Relaxed structures: CdAl2Te4

In CdAl2Te4, one Al atom in 10 (site 2 of 2) was replaced by Zn, Sn or Pb. All runs used one cell of 35 atoms, in which the atoms and the lattice relaxed.

Zn substituting for Al (site 2 of 2) in CdAl2Te4 (I-4), 1 in 10, spin-polarized, relaxed in PBE (VASP):
{"group": "I-4", "cell": {"a": 14.011, "c": 11.964}, "sites": [["Al", "2c", 0, 0.5, 0.25], ["Al", "8g", 0.1009, 0.7, 0.9995], ["Al", "8g", 0.1018, 0.199, 0.75], ["Cd", "2a", 0, 0, 0], ["Cd", "8g", 0.0986, 0.7016, 0.4966], ["Te", "8g", 0.0414, 0.8566, 0.36], ["Te", "8g", 0.042, 0.3416, 0.1375], ["Te", "8g", 0.0568, 0.3576, 0.6377], ["Te", "8g", 0.0575, 0.8428, 0.862], ["Te", "8g", 0.2411, 0.2552, 0.364], ["Zn", "2b", 0, 0, 0.5]]}

Sn substituting for Al (site 2 of 2) in CdAl2Te4 (I-4), 1 in 10, relaxed in PBE (VASP):
{"group": "I-4", "cell": {"a": 14.155, "c": 12.023}, "sites": [["Al", "2c", 0, 0.5, 0.25], ["Al", "8g", 0.1024, 0.7, 0.9985], ["Al", "8g", 0.1042, 0.203, 0.7549], ["Cd", "2a", 0, 0, 0], ["Cd", "8g", 0.0981, 0.6975, 0.4957], ["Sn", "2b", 0, 0, 0.5], ["Te", "8g", 0.0387, 0.3433, 0.1364], ["Te", "8g", 0.0441, 0.845, 0.345], ["Te", "8g", 0.0539, 0.8414, 0.8637], ["Te", "8g", 0.0581, 0.3558, 0.6375], ["Te", "8g", 0.2409, 0.2528, 0.3682]]}

Pb substituting for Al (site 2 of 2) in CdAl2Te4 (I-4), 1 in 10, spin-polarized, relaxed in PBE (VASP):
{"group": "I-4", "cell": {"a": 14.171, "c": 12.062}, "sites": [["Al", "2c", 0, 0.5, 0.25], ["Al", "8g", 0.1036, 0.6997, 0.9978], ["Al", "8g", 0.1061, 0.2036, 0.7567], ["Cd", "2a", 0, 0, 0], ["Cd", "8g", 0.097, 0.698, 0.4933], ["Pb", "2b", 0, 0, 0.5], ["Te", "8g", 0.0373, 0.3442, 0.1351], ["Te", "8g", 0.0443, 0.8415, 0.339], ["Te", "8g", 0.0526, 0.8407, 0.8645], ["Te", "8g", 0.0579, 0.3547, 0.6374], ["Te", "8g", 0.2399, 0.2508, 0.3705]]}
